Computed properties of ZrTiV3Pt (R3m)

ZrTiV3Pt was built from Zr2V3Ir (R-3m) by replacing 50% of the Zr by Ti in an ordered pattern, then replacing Ir by Pt.

The geometry is from r2SCAN (our DFT code, 500 eV cutoff) under symmetry constraints. Values from the hybrid HSE06 (our DFT code), PBEsol (our DFT code) and the machine-learned potential PET-OMat-S follow a separate relaxation.

Computing times, on virtual CPUs of a shared AMD EPYC server
Method | k-points | One run
r2SCAN (our DFT code) | 9×9×9 | 84 s on 1 CPU
r2SCAN (VASP) | 9×9×9 | not given
PBEsol (our DFT code) | 9×9×9 | 86 s on 1 CPU
rMS-RPBEl (VASP) | 9×9×9 | not given
r2SCAN+rVV10 (our DFT code) | 9×9×9 | 61 s on 1 CPU
HSE03 (our DFT code) | 7×7×7 | 90 s on 4 CPUs
HSE06 (our DFT code) | 7×7×7 | 2 min on 4 CPUs
PET-OMat-S | n/a | under 1 s on 1 CPU
One run is the wall time to compute the 6-atom cell from scratch, at fixed geometry with those k-points, plus any analysis of its bands, orbitals and charges, which differs between methods.

HSE06 tends to make a metal's bands too wide and its moments too large, so a GGA is often nearer to measurement. The density of states is a broadened average over interpolated bands, and can be 20% or more from the value at the Fermi level itself.

The crystal is trigonal (R3m). Its primitive cell in JSON:
{"lattice_angstrom": [[2.5084, -1.4482, -4.3493], [-2.5084, -1.4482, -4.3493], [0.0, 2.8965, -4.3493]], "species": ["V", "V", "V", "Ti", "Zr", "Pt"], "fractional": [[0.0007, 0.0007, 0.5018], [0.0007, 0.5018, 0.0007], [0.5018, 0.0007, 0.0007], [0.6236, 0.6236, 0.6236], [0.3724, 0.3724, 0.3724], [0.0009, 0.0009, 0.0009]]}

At 0 K, PET-OMat-S finds no imaginary vibration in a supercell of 48 atoms.

Property | Method and value
Formation energy (eV/atom) | r2SCAN gives −0.424, HSE06 gives −0.438, PBEsol gives −0.403, PET-OMat-S gives −0.386
Volume per atom (Å³) | r2SCAN gives 15.80, HSE06 gives 15.59, PBEsol gives 15.43, PET-OMat-S gives 16.04
Bulk modulus (GPa) | PET-OMat-S gives 165
Density of states at E_F (states/eV per atom) | r2SCAN gives 0.82, HSE06 gives 0.62, PBEsol gives 0.86

It has no band gap in r2SCAN, and the states at the Fermi level are mainly V d. It has none in HSE03 or HSE06 either.